Relaxed structures: YIrInGa4

One point defect at a time was put into YIrInGa4: In-on-Ga antisite; Ir vacancy. The perfect cell has 28 atoms. Its lattice was held, and the atoms relaxed.

A neutral In-on-Ga antisite in YIrInGa4 (P4/mmm), 28-atom cell, relaxed in r2SCAN:
28
Lattice="0 8.8111 0 -8.8111 0 0 4.4055 4.4055 6.8452" pbc="T T T"
Y -4.406 4.409 0.019
Y -4.406 8.807 0.019
Ga -4.406 2.203 2.1
In 0 2.203 2.054
Ga -6.63 4.45 2.12
Ga -2.181 4.45 2.12
Ga -4.406 6.608 2.105
Ga 0 6.608 2.126
Ga -6.63 8.767 2.12
Ga -2.181 8.767 2.12
Ir -4.406 4.403 3.402
Ir -4.406 8.813 3.402
Ir 0 4.463 3.495
Ir 0 8.754 3.495
Ga -2.216 4.403 4.737
Ga 2.216 4.403 4.737
Ga -4.406 6.608 4.716
Ga -2.216 8.813 4.737
Ga 2.216 8.813 4.737
Ga -4.406 11.014 4.705
Ga 0 6.608 4.779
Ga 0 11.014 4.786
In -2.197 6.608 6.804
In 2.197 6.608 6.804
Y -4.406 8.865 6.8
In -2.193 11.014 6.845
In 2.193 11.014 6.845
Y -4.406 13.163 6.8

A neutral In-on-Ga antisite in YIrInGa4 (P4/mmm), 28-atom cell, relaxed in PBEsol:
28
Lattice="0 8.7522 0 -8.7522 0 0 4.3761 4.3761 6.8076" pbc="T T T"
Y -4.376 4.38 0.018
Y -4.376 8.748 0.018
In 0 2.188 2.032
Ga -4.376 2.188 2.075
Ga -6.584 4.42 2.095
Ga -2.169 4.42 2.095
Ga -4.376 6.564 2.081
Ga 0 6.564 2.1
Ga -6.584 8.708 2.095
Ga -2.169 8.708 2.095
Ir -4.376 4.374 3.385
Ir -4.376 8.754 3.385
Ir 0 4.432 3.474
Ir 0 8.697 3.474
Ga -2.201 4.372 4.724
Ga 2.201 4.372 4.724
Ga -4.376 6.564 4.705
Ga -2.201 8.756 4.724
Ga 2.201 8.756 4.724
Ga -4.376 10.94 4.692
Ga 0 6.564 4.766
Ga 0 10.94 4.767
In -2.18 6.564 6.769
In 2.18 6.564 6.769
Y -4.376 8.803 6.765
In -2.179 10.94 6.805
In 2.179 10.94 6.805
Y -4.376 13.077 6.765

A neutral Ir vacancy in YIrInGa4 (P4/mmm), 28-atom cell, relaxed in r2SCAN:
{"group": "I4/mmm", "cell": {"a": 8.811, "c": 13.69}, "sites": [["Ga", "16n", 0, 0.239, 0.0928], ["Ga", "16n", 0, 0.2509, 0.4038], ["In", "8f", 0.25, 0.25, 0.25], ["Ir", "2b", 0, 0, 0.5], ["Ir", "4c", 0, 0.5, 0], ["Y", "4d", 0, 0.5, 0.25], ["Y", "4e", 0, 0, 0.2514]]}

A neutral Ir vacancy in YIrInGa4 (P4/mmm), 28-atom cell, relaxed in PBEsol:
{"group": "I4/mmm", "cell": {"a": 8.752, "c": 13.615}, "sites": [["Ga", "16n", 0, 0.2387, 0.0936], ["Ga", "16n", 0, 0.251, 0.4029], ["In", "8f", 0.25, 0.25, 0.25], ["Ir", "2b", 0, 0, 0.5], ["Ir", "4c", 0, 0.5, 0], ["Y", "4d", 0, 0.5, 0.25], ["Y", "4e", 0, 0, 0.2515]]}
